Relaxed structures: IrIn2

In IrIn2, a fraction x of the Ir atoms was replaced by Co. Every composition used one cell of 12 atoms with 4 of these sites, and the atoms and the lattice relaxed.

IrIn2 (I4/mcm), relaxed in r2SCAN (VASP):
{"group": "I4/mcm", "cell": {"a": 6.443, "c": 5.844}, "sites": [["In", "8h", 0.1792, 0.3208, 0], ["Ir", "4a", 0, 0, 0.25]]}

IrIn2 (I4/mcm), relaxed in mBEEF (VASP):
{"group": "I4/mcm", "cell": {"a": 6.418, "c": 5.771}, "sites": [["In", "8h", 0.1825, 0.3175, 0], ["Ir", "4a", 0, 0, 0.25]]}

CoIrIn4 (I422), relaxed in PBEsol (VASP):
{"group": "I422", "cell": {"a": 6.383, "c": 5.559}, "sites": [["Co", "2b", 0, 0, 0.5], ["In", "8j", 0.177, 0.323, 0.75], ["Ir", "2a", 0, 0, 0]]}

CoIrIn4 (I422), relaxed in r2SCAN (VASP):
{"group": "I422", "cell": {"a": 6.443, "c": 5.848}, "sites": [["Co", "2b", 0, 0, 0.5], ["In", "8j", 0.2184, 0.2816, 0.75], ["Ir", "2a", 0, 0, 0]]}

CoIrIn4 (I422), relaxed in mBEEF (VASP):
{"group": "I422", "cell": {"a": 6.428, "c": 5.814}, "sites": [["Co", "2b", 0, 0, 0.5], ["In", "8j", 0.2255, 0.2745, 0.75], ["Ir", "2a", 0, 0, 0]]}
